Cubic NaAu3ZrTe4 from first principles

The starting structure is a calculated one from the Open Quantum Materials Database.

Structure relaxed by r2SCAN in our DFT code. Relaxed separately: the hybrid HSE06 (our DFT code), PBEsol (our DFT code) and the machine-learned potential PET-OMat-S.

Computing times, on virtual CPUs of a shared AMD EPYC server
Method | k-points | One run
r2SCAN (our DFT code) | 5×5×5 | 51 s on 1 CPU
r2SCAN (GPAW) | 5×5×5 | not given
PBEsol (our DFT code) | 5×5×5 | 30 s on 1 CPU
MVS (VASP) | 5×5×5 | not given
SCAN (VASP) | 5×5×5 | not given
HSE06 (our DFT code) | 5×5×5 | 57 s on 6 CPUs
PET-OMat-S | n/a | under 1 s on 1 CPU
One run is the wall time to compute the 9-atom cell from scratch, at fixed geometry with those k-points, plus any analysis of its bands, orbitals and charges, which differs between methods.

Spin-orbit coupling is left out of the properties listed below, though the crystal holds Te.

The crystal is cubic (P-43m). Its primitive cell in fractional coordinates:
a, b, c = 6.549, 6.549, 6.549 Å; α, β, γ = 90°, 90°, 90°
Na 0 0 0
Zr 0.5 0.5 0.5
Te 0.2582 0.2582 0.2582
Te 0.2582 0.7418 0.7418
Te 0.7418 0.7418 0.2582
Te 0.7418 0.2582 0.7418
Au 0 0.5 0.5
Au 0.5 0 0.5
Au 0.5 0.5 0

Na has 4 Te at 2.93 Å.

Property | r2SCAN | HSE06 | PBEsol | PET-OMat-S
Band gap (eV) | 0.86 | 1.32 | 0.57 | n/a
Formation energy (eV/atom) | −0.553 | −0.599 | −0.433 | −0.514
Volume per atom (Å³) | 31.20 | 31.37 | 30.23 | 31.91
Bulk modulus (GPa) | n/a | 37 | 42 | 34
Harmonic-mean electron mass (m_e) | 0.155 | 0.189 | 0.132 | n/a
Harmonic-mean hole mass (m_e) | 0.33 | 0.34 | 0.30 | n/a
Shear modulus (GPa) | n/a | 9 | 6 | 7
Debye temperature from elasticity (K) | n/a | 123 | 97 | 104

In r2SCAN the gap is indirect; the valence edge is mainly Te p and Au d; the conduction edge is mainly Au s and Te s. MVS in the program VASP disagrees on the harmonic-mean electron mass, giving 0.763 m_e.

At 0 K, r2SCAN finds no imaginary vibration at the zone centre.